Hf3Co5B2 (P4/mbm)

The starting structure is that of Hf3Ir5B2 (P4/mbm), with Ir replaced by Co.

VASP relaxed the atoms and the lattice in PBE, with PBE PAW potentials (B, Co, Hf_pv), a 520 eV cutoff, Gaussian smearing of 0.1 eV and 3×3×8 k-points along the computed cell's own vectors. The spins are collinear and spin–orbit coupling is left out, so no moment has an orbital part. An atom's moment is the part within a sphere round it, so the atoms' moments needn't add up to the cell's.

Computing times, on virtual CPUs of a shared Intel Xeon server
Method | k-points | Work | Runs | Total CPU time
PBE (VASP) | 3×3×8 | 1 cell of 20 atoms, relaxed | 4 | 88 min
A total includes any relaxation, mostly from another method's geometry, and further runs for band edges, spin states, other properties or references, whose cells and meshes can differ.

The PBE formation energy is against the pure elements, each relaxed by the same method, and has no fitted corrections. In a test on known compounds, such values lay typically 0.05 eV per atom from measured enthalpies, and over 0.18 in one case of ten. It doesn't show whether the crystal is stable against other compounds.

Property | Method and value
Net spin moment of the 20-atom cell | PBE gives 0.00 μB
Formation energy | PBE gives −0.575 eV/atom
Volume | PBE gives 12.18 Å³ per atom

In PBE the state given has no atom with a moment of 0.1 μB or more, and no gap or one of under 0.1 eV. Its spins started with sizes of 2.5 μB on Co. The crystal was first relaxed from a start with parallel spins, and two other patterns of signs were then tried at that geometry. Both ended with much the same moments as the first. An order that wasn't tried may lie lower. The relaxation kept the symmetry of the atoms and their starting spins. Any distortions of under 0.02 Å were then averaged out.

The crystal is tetragonal, P4/mbm (No. 127), with a = 8.762 Å, c = 3.172 Å. These and the sites are of the conventional cell, and the computed one has 20 atoms.

Element | Site | Position | Spin moment in PBE (μB)
B | 4g | 0.1190, 0.3810, 0 | 0.00
Co | 8j | 0.0705, 0.2284, 1/2 | 0.00
Co | 2c | 0, 1/2, 1/2 | 0.00
Hf | 4g | 0.3255, 0.1745, 0 | 0.00
Hf | 2a | 0, 0, 0 | 0.00